Relaxed structures: Y3Ni2Zn

One point defect at a time was put into Y3Ni2Zn: Ni vacancy; Y vacancy (next to 8 Ni and 6 Y); H interstitial. The perfect cell has 24 atoms. Its lattice was held, and the atoms relaxed.

A neutral Ni vacancy in Y3Ni2Zn (P4/mmm), 24-atom cell, relaxed in r2SCAN:
{"group": "I4mm", "cell": {"a": 6.865, "c": 20.597}, "sites": [["Ni", "2a", 0, 0, 0.1631], ["Ni", "2a", 0, 0, 0.6727], ["Ni", "2a", 0, 0, 0.8303], ["Ni", "4b", 0, 0.5, 0.1695], ["Ni", "4b", 0, 0.5, 0.3312], ["Y", "8c", 0.2484, 0.2484, 0.9099], ["Y", "8c", 0.2492, 0.2492, 0.5908], ["Y", "8c", 0.2495, 0.2495, 0.7498], ["Zn", "2a", 0, 0, 0.0023], ["Zn", "2a", 0, 0, 0.4973], ["Zn", "4b", 0, 0.5, 0.4998]]}

A neutral Ni vacancy in Y3Ni2Zn (P4/mmm), 24-atom cell, relaxed in PBEsol:
{"group": "I4mm", "cell": {"a": 6.793, "c": 20.344}, "sites": [["Ni", "2a", 0, 0, 0.1631], ["Ni", "2a", 0, 0, 0.6727], ["Ni", "2a", 0, 0, 0.8308], ["Ni", "4b", 0, 0.5, 0.1691], ["Ni", "4b", 0, 0.5, 0.3316], ["Y", "8c", 0.2486, 0.2486, 0.9098], ["Y", "8c", 0.2492, 0.2492, 0.5909], ["Y", "8c", 0.2496, 0.2496, 0.7498], ["Zn", "2a", 0, 0, 0.0017], ["Zn", "2a", 0, 0, 0.4974], ["Zn", "4b", 0, 0.5, 0.4997]]}

A neutral Y vacancy (next to 8 Ni and 6 Y) in Y3Ni2Zn (P4/mmm), 24-atom cell, relaxed in r2SCAN:
{"group": "I4/mmm", "cell": {"a": 6.865, "c": 20.597}, "sites": [["Ni", "16m", 0.2179, 0.2179, 0.4152], ["Y", "2b", 0, 0, 0.5], ["Y", "4c", 0, 0.5, 0], ["Y", "4e", 0, 0, 0.112], ["Y", "4e", 0, 0, 0.3307], ["Y", "8g", 0, 0.5, 0.1612], ["Zn", "8f", 0.25, 0.25, 0.25]]}

A neutral Y vacancy (next to 8 Ni and 6 Y) in Y3Ni2Zn (P4/mmm), 24-atom cell, relaxed in PBEsol:
{"group": "I4/mmm", "cell": {"a": 6.793, "c": 20.344}, "sites": [["Ni", "16m", 0.2172, 0.2172, 0.4149], ["Y", "2b", 0, 0, 0.5], ["Y", "4c", 0, 0.5, 0], ["Y", "4e", 0, 0, 0.1099], ["Y", "4e", 0, 0, 0.3302], ["Y", "8g", 0, 0.5, 0.1611], ["Zn", "8f", 0.25, 0.25, 0.25]]}

A neutral H interstitial in Y3Ni2Zn (P4/mmm), 24-atom cell, relaxed in r2SCAN:
{"group": "I4mm", "cell": {"a": 6.865, "c": 20.597}, "sites": [["H", "2a", 0, 0, 0.5995], ["Ni", "2a", 0, 0, 0.1644], ["Ni", "2a", 0, 0, 0.3416], ["Ni", "2a", 0, 0, 0.6785], ["Ni", "2a", 0, 0, 0.8265], ["Ni", "4b", 0, 0.5, 0.172], ["Ni", "4b", 0, 0.5, 0.3343], ["Y", "8c", 0.2467, 0.2467, 0.9124], ["Y", "8c", 0.2475, 0.2475, 0.2535], ["Y", "8c", 0.2495, 0.2495, 0.5936], ["Zn", "2a", 0, 0, 0.0076], ["Zn", "2a", 0, 0, 0.4937], ["Zn", "4b", 0, 0.5, 0.0032]]}

A neutral H interstitial in Y3Ni2Zn (P4/mmm), 24-atom cell, relaxed in PBEsol:
{"group": "I4mm", "cell": {"a": 6.793, "c": 20.344}, "sites": [["H", "2a", 0, 0, 0.5995], ["Ni", "2a", 0, 0, 0.1614], ["Ni", "2a", 0, 0, 0.3445], ["Ni", "2a", 0, 0, 0.6802], ["Ni", "2a", 0, 0, 0.8249], ["Ni", "4b", 0, 0.5, 0.1721], ["Ni", "4b", 0, 0.5, 0.3345], ["Y", "8c", 0.246, 0.246, 0.9124], ["Y", "8c", 0.2467, 0.2467, 0.2534], ["Y", "8c", 0.2487, 0.2487, 0.5935], ["Zn", "2a", 0, 0, 0.0085], ["Zn", "2a", 0, 0, 0.4932], ["Zn", "4b", 0, 0.5, 0.003]]}
